Computed properties of Sr2LaIn (Fm-3m)

Sr2LaIn was modelled from Ca3Mg (Fm-3m) by replacing Mg by In, then replacing Ca by Sr, then replacing 33.3% of the Sr by La in an ordered pattern.

We optimised the atoms and lattice with plane-wave PBE in Quantum ESPRESSO, keeping the symmetry. We then ran r2SCAN+rVV10 (VASP) on the result. For comparison we relaxed it with the machine-learned potential PET-MAD-S 1.6.

Computing times, on virtual CPUs of a shared server
Method | k-points | One run
PBE (Quantum ESPRESSO) | 8×8×8 | 4.3 min on 2 CPUs
r2SCAN+rVV10 (VASP) | 8×8×8 | not given
PET-MAD-S 1.6 | n/a | under 1 s on 1 CPU
One run is the wall time to compute the 4-atom cell from scratch, at fixed geometry with those k-points, plus any analysis of its bands, orbitals and charges, which differs between methods.

A machine-learned potential finds that this structure, once disturbed, distorts and gains at least 139 meV per atom. The density of states is a broadened average over interpolated bands, and can be 20% or more from the value at the Fermi level itself.

Method | Formation energy (eV/atom) | Volume per atom (Å³) | Density of states within 0.4 eV of E_F (states/eV per atom)
PBE | 0.032 | 38.25 | 1.57
PET-MAD-S 1.6 | −0.052 | 36.21 | n/a
r2SCAN+rVV10 | n/a | n/a | 1.44

It has no band gap in PBE, and the states at the Fermi level are mainly La d and Sr d.

At 0 K, PBE finds almost no stiffness against one strain. In PBE it is unstable against its elements.

Cubic, Fm-3m (No. 225), with a = 8.490 Å
In 4a (0, 0, 0)
La 4b (0, 0, 1/2)
Sr 8c (1/4, 1/4, 1/4)